Relaxed structures: PdNi2

Superlattices of PdNi2 and FeNi2 were built with (0001) interfaces. Each has n planes of Pd and then n of Fe, and n was varied. Indices refer to the conventional cell of the ordered crystal (P-3m1). On the cubic axes of the simpler crystal in which Pd and Ni aren't told apart, (0001) is of the type {111}. Each stands free: its atoms and lattice relaxed, so the two kinds of layer share one in-plane lattice. The two pure crystals are given unstrained, in the same structure.

FePdNi4 (P-3m1), 2 + 2 superlattice, spin-polarized, relaxed in PBEsol (VASP):
{"group": "P-3m1", "cell": {"a": 2.537, "c": 24.453}, "sites": [["Fe", "2c", 0, 0, 0.1218], ["Ni", "2d", "1/3", "2/3", 0.2029], ["Ni", "2d", "1/3", "2/3", 0.4607], ["Ni", "2d", "1/3", "2/3", 0.7165], ["Ni", "2d", "1/3", "2/3", 0.959], ["Pd", "2c", 0, 0, 0.372]]}
